Relaxed structures: Ga6AsN5

Biaxial strain was applied to Ga6AsN5 in the (0001) plane. Positive strain is tensile. Indices refer to the conventional cell of the ordered crystal (P31m). The atoms and the rest of the lattice relaxed, so that the only stress is the imposed one.

Ga6AsN5 (P31m), -1.2% biaxial strain in the (0001) plane, relaxed in PBEsol (VASP):
{"group": "P31m", "cell": {"a": 5.673, "c": 5.425}, "sites": [["As", "1a", 0, 0, 0.1309], ["Ga", "1a", 0, 0, 0.5672], ["Ga", "2b", "1/3", "2/3", 0.4883], ["Ga", "3c", 0, 0.6149, 0.9843], ["N", "2b", "1/3", "2/3", 0.1246], ["N", "3c", 0, 0.6488, 0.6243]]}

Ga6AsN5 (P31m), +1.2% biaxial strain in the (0001) plane, relaxed in PBEsol (VASP):
{"group": "P31m", "cell": {"a": 5.811, "c": 5.362}, "sites": [["As", "1a", 0, 0, 0.1255], ["Ga", "1a", 0, 0, 0.5691], ["Ga", "2b", "1/3", "2/3", 0.4913], ["Ga", "3c", 0, 0.6145, 0.9874], ["N", "2b", "1/3", "2/3", 0.1218], ["N", "3c", 0, 0.6479, 0.6223]]}

Ga6AsN5 (P31m), +2.4% biaxial strain in the (0001) plane, relaxed in PBEsol (VASP):
{"group": "P31m", "cell": {"a": 5.88, "c": 5.331}, "sites": [["As", "1a", 0, 0, 0.1228], ["Ga", "1a", 0, 0, 0.5703], ["Ga", "2b", "1/3", "2/3", 0.4926], ["Ga", "3c", 0, 0.6142, 0.9888], ["N", "2b", "1/3", "2/3", 0.1206], ["N", "3c", 0, 0.6471, 0.6214]]}

Ga6AsN5 (P31m), +2.4% biaxial strain in the (0001) plane, other dimensions held, relaxed in PBEsol (VASP):
{"group": "P31m", "cell": {"a": 5.88, "c": 5.394}, "sites": [["As", "1a", 0, 0, 0.124], ["Ga", "1a", 0, 0, 0.568], ["Ga", "2b", "1/3", "2/3", 0.4919], ["Ga", "3c", 0, 0.6145, 0.988], ["N", "2b", "1/3", "2/3", 0.1212], ["N", "3c", 0, 0.6474, 0.6226]]}
